Relaxed structures: Ga4Se3S

One point defect at a time was put into Ga4Se3S: Ga vacancy (site 2 of 4); Ga vacancy (site 3 of 4). The perfect cell has 32 atoms. Its lattice was held, and the atoms relaxed.

Ga4Se3S (Pmc21), relaxed in r2SCAN+D3(BJ):
{"group": "Pmc2_1", "cell": {"a": 3.711, "b": 6.423, "c": 16.015}, "sites": [["Ga", "2a", 0, 0.3288, 0.6728], ["Ga", "2a", 0, 0.3324, 0.8248], ["Ga", "2b", 0.5, 0.1621, 0.1729], ["Ga", "2b", 0.5, 0.1664, 0.3245], ["S", "2b", 0.5, 0.1665, 0.6092], ["Se", "2a", 0, 0.3332, 0.1], ["Se", "2a", 0, 0.3335, 0.3976], ["Se", "2b", 0.5, 0.1663, 0.8982]]}

Ga4Se3S (Pmc21), relaxed in rVV10:
{"group": "Pmc2_1", "cell": {"a": 3.797, "b": 6.57, "c": 16.003}, "sites": [["Ga", "2a", 0, 0.162, 0.1714], ["Ga", "2a", 0, 0.1665, 0.3261], ["Ga", "2b", 0.5, 0.3287, 0.6712], ["Ga", "2b", 0.5, 0.3322, 0.8262], ["S", "2a", 0, 0.1662, 0.6065], ["Se", "2a", 0, 0.1662, 0.9013], ["Se", "2b", 0.5, 0.3331, 0.0967], ["Se", "2b", 0.5, 0.3336, 0.4007]]}

Ga4Se3S (Pmc21), relaxed in r2SCAN+rVV10:
{"group": "Pmc2_1", "cell": {"a": 3.712, "b": 6.424, "c": 16.018}, "sites": [["Ga", "2a", 0, 0.3288, 0.6727], ["Ga", "2a", 0, 0.3323, 0.8247], ["Ga", "2b", 0.5, 0.1621, 0.1729], ["Ga", "2b", 0.5, 0.1664, 0.3246], ["S", "2b", 0.5, 0.1664, 0.609], ["Se", "2a", 0, 0.3332, 0.0998], ["Se", "2a", 0, 0.3335, 0.3978], ["Se", "2b", 0.5, 0.1663, 0.8984]]}

A neutral Ga vacancy (site 2 of 4) in Ga4Se3S (Pmc21), 32-atom cell, spin-polarized, relaxed in r2SCAN+D3(BJ):
31
Lattice="-3.711 6.4226 0 -3.711 -6.4226 0 3.711 0 16.0154" pbc="T T T"
Se -3.707 -4.334 1.622
Se -3.715 2.089 1.622
S -5.566 -1.106 1.76
S -1.855 -1.106 1.771
Ga -3.713 -2.154 2.772
Ga -5.566 0.994 2.799
Ga -1.855 1.001 2.791
Ga -3.709 4.268 2.772
Ga -3.712 -2.164 5.211
Ga -5.566 1.035 5.231
Ga -1.855 1.043 5.224
Ga -3.71 4.259 5.211
Se -1.855 -1.099 6.391
Se -3.713 2.12 6.392
Se 0.002 2.12 6.392
Se -1.855 5.316 6.405
S -1.855 -5.201 9.717
S -1.855 1.469 9.697
Se -3.612 -1.794 9.811
Se -0.099 -1.794 9.811
Ga -0.082 -4.068 10.764
Ga 0.082 2.354 10.764
Ga 1.855 -0.824 10.927
Ga -1.855 -0.495 10.929
Ga -0.013 -4.42 13.158
Ga 0.013 2.003 13.158
Ga 1.855 -1.228 13.327
Se -1.855 0.261 13.301
Se 0.098 -2.426 14.443
Se 1.855 0.956 14.4
Se -0.098 3.996 14.443

A neutral Ga vacancy (site 2 of 4) in Ga4Se3S (Pmc21), 32-atom cell, spin-polarized, relaxed in rVV10:
31
Lattice="-3.7966 6.5703 0 -3.7966 -6.5703 0 3.7966 0 16.0025" pbc="T T T"
Se -3.792 -4.444 1.562
Se -3.801 2.126 1.562
S -5.695 -1.14 1.712
S -1.898 -1.14 1.727
Ga -3.799 -2.213 2.742
Ga -3.794 4.357 2.742
Ga -5.695 1.006 2.769
Ga -1.898 1.014 2.762
Ga -3.798 -2.225 5.23
Ga -1.898 1.057 5.244
Ga -3.795 4.345 5.23
Ga -5.695 1.049 5.251
Se -1.898 -1.136 6.434
Se -3.799 2.158 6.438
Se 0.002 2.158 6.438
Se -1.898 5.427 6.451
S -1.898 1.498 9.647
S -1.898 -5.314 9.675
Se -3.697 -1.826 9.749
Se -0.099 -1.826 9.749
Ga -0.081 -4.153 10.734
Ga 0.081 2.417 10.734
Ga 1.898 -0.839 10.905
Ga -1.898 -0.506 10.903
Ga -0.004 -4.505 13.178
Ga 0.004 2.065 13.178
Se -1.898 0.27 13.343
Ga 1.898 -1.248 13.36
Se 1.898 0.994 14.438
Se 0.068 -2.45 14.469
Se -0.068 4.121 14.469

A neutral Ga vacancy (site 2 of 4) in Ga4Se3S (Pmc21), 32-atom cell, spin-polarized, relaxed in r2SCAN+rVV10:
31
Lattice="-3.7116 6.4237 0 -3.7116 -6.4237 0 3.7116 0 16.0176" pbc="T T T"
Se -3.707 -4.334 1.623
Se -3.716 2.089 1.623
S -5.567 -1.105 1.759
S -1.856 -1.105 1.77
Ga -3.714 -2.153 2.775
Ga -5.567 0.995 2.804
Ga -1.856 1.002 2.796
Ga -3.709 4.27 2.775
Ga -3.713 -2.162 5.215
Ga -5.567 1.037 5.238
Ga -1.856 1.046 5.23
Ga -3.71 4.262 5.215
Se -1.856 -1.098 6.398
Se -3.713 2.123 6.401
Se 0.002 2.123 6.401
Se -1.856 5.318 6.414
S -1.856 -5.2 9.706
S -1.856 1.465 9.693
Se -3.612 -1.796 9.804
Se -0.1 -1.796 9.804
Ga -0.082 -4.07 10.761
Ga 0.082 2.353 10.761
Ga 1.856 -0.822 10.916
Ga -1.856 -0.499 10.928
Ga -0.011 -4.424 13.156
Ga 0.011 2 13.156
Ga 1.856 -1.219 13.316
Se -1.856 0.253 13.304
Se 1.856 0.959 14.404
Se 0.117 -2.433 14.451
Se -0.117 3.99 14.451

A neutral Ga vacancy (site 3 of 4) in Ga4Se3S (Pmc21), 32-atom cell, relaxed in r2SCAN+D3(BJ):
31
Lattice="-3.711 6.4226 0 -3.711 -6.4226 0 3.711 0 16.0154" pbc="T T T"
Se -3.711 2.28 1.601
S -5.612 -0.79 1.683
S -1.81 -0.79 1.683
Ga -3.711 4.581 2.5
Se -3.711 -3.547 2.619
Ga -5.56 1.156 2.771
Ga -1.862 1.156 2.771
Ga -3.711 4.069 4.934
Ga -3.711 -2.745 4.959
Ga -5.479 0.817 5.172
Ga -1.943 0.817 5.172
Se -1.965 -1.445 6.074
Se -1.746 4.978 6.074
Se -3.711 2.011 6.34
Se 0 1.706 6.399
Se -3.711 -2.097 9.634
Se 0 -2.094 9.623
S -1.853 -5.317 9.794
S -1.858 1.106 9.794
Ga 0 -4.262 10.802
Ga -1.854 -1.006 10.814
Ga 1.854 -1.006 10.814
Ga 0 2.156 10.805
Ga 0 -4.23 13.241
Ga 0 2.187 13.244
Ga -1.85 -1.026 13.255
Ga 1.85 -1.026 13.255
Se 0 -2.099 14.434
Se -1.857 1.121 14.416
Se 1.857 1.121 14.416
Se 0 4.328 14.414

A neutral Ga vacancy (site 3 of 4) in Ga4Se3S (Pmc21), 32-atom cell, relaxed in rVV10:
31
Lattice="-3.7966 6.5703 0 -3.7966 -6.5703 0 3.7966 0 16.0025" pbc="T T T"
S -5.739 -0.814 1.645
S -1.855 -0.814 1.645
Se -3.797 2.325 1.551
Ga -3.797 4.688 2.461
Se -3.797 -3.61 2.584
Ga -5.696 1.179 2.75
Ga -1.897 1.179 2.75
Ga -3.797 4.167 4.946
Ga -3.797 -2.799 4.994
Ga -5.605 0.832 5.203
Ga -1.989 0.832 5.203
Se -2.006 -1.479 6.137
Se -1.791 5.091 6.137
Se -3.797 2.06 6.393
Se 0 1.75 6.457
Se 0 -2.143 9.547
Se -3.797 -2.144 9.558
S -1.895 -5.44 9.733
S -1.902 1.131 9.733
Ga 0 -4.36 10.759
Ga -1.896 -1.029 10.767
Ga 1.896 -1.029 10.767
Ga 0 2.206 10.758
Ga 0 -4.327 13.25
Ga 0 2.236 13.247
Ga -1.891 -1.05 13.259
Ga 1.891 -1.05 13.259
Se -1.899 1.146 14.449
Se 1.899 1.146 14.449
Se 0 4.427 14.441
Se 0 -2.146 14.471

A neutral Ga vacancy (site 3 of 4) in Ga4Se3S (Pmc21), 32-atom cell, relaxed in r2SCAN+rVV10:
31
Lattice="-3.7116 6.4237 0 -3.7116 -6.4237 0 3.7116 0 16.0176" pbc="T T T"
Se -3.712 2.28 1.597
S -5.611 -0.792 1.682
S -1.812 -0.792 1.682
Ga -3.712 4.579 2.502
Se -3.712 -3.545 2.617
Ga -5.56 1.156 2.771
Ga -1.863 1.156 2.771
Ga -3.712 4.069 4.937
Ga -3.712 -2.744 4.959
Ga -5.479 0.818 5.173
Ga -1.944 0.818 5.173
Se -1.965 -1.445 6.078
Se -1.746 4.979 6.078
Se -3.712 2.012 6.346
Se 0 1.708 6.401
Se -3.712 -2.098 9.631
Se 0 -2.094 9.62
S -1.854 -5.318 9.791
S -1.858 1.106 9.791
Ga 0 -4.263 10.801
Ga -1.854 -1.006 10.815
Ga 1.854 -1.007 10.815
Ga 0 2.156 10.805
Ga 0 -4.23 13.242
Ga 0 2.188 13.246
Ga -1.85 -1.026 13.257
Ga 1.85 -1.026 13.257
Se 0 -2.099 14.438
Se -1.858 1.121 14.421
Se 1.858 1.121 14.421
Se 0 4.329 14.42
